Relaxed structures: AlInAs2

Biaxial strain was applied to AlInAs2 in the (001) plane. Positive strain is tensile. Indices refer to the conventional cell of the ordered crystal (P-4m2). The atoms and the rest of the lattice relaxed, so that the only stress is the imposed one.

AlInAs2 (P-4m2), -1.2% biaxial strain in the (001) plane, relaxed in PBEsol (VASP):
{"group": "P-4m2", "cell": {"a": 4.108, "c": 5.951}, "sites": [["Al", "1c", 0.5, 0.5, 0.5], ["As", "2g", 0, 0.5, 0.2704], ["In", "1a", 0, 0, 0]]}

AlInAs2 (P-4m2), +1.2% biaxial strain in the (001) plane, relaxed in PBEsol (VASP):
{"group": "P-4m2", "cell": {"a": 4.208, "c": 5.796}, "sites": [["Al", "1c", 0.5, 0.5, 0.5], ["As", "2g", 0, 0.5, 0.2711], ["In", "1a", 0, 0, 0]]}

AlInAs2 (P-4m2), +2.4% biaxial strain in the (001) plane, relaxed in PBEsol (VASP):
{"group": "P-4m2", "cell": {"a": 4.258, "c": 5.715}, "sites": [["Al", "1c", 0.5, 0.5, 0.5], ["As", "2g", 0, 0.5, 0.2716], ["In", "1a", 0, 0, 0]]}

AlInAs2 (P-4m2), +2.4% biaxial strain in the (001) plane, other dimensions held, relaxed in PBEsol (VASP):
{"group": "P-4m2", "cell": {"a": 4.258, "c": 5.874}, "sites": [["Al", "1c", 0.5, 0.5, 0.5], ["As", "2g", 0, 0.5, 0.2706], ["In", "1a", 0, 0, 0]]}
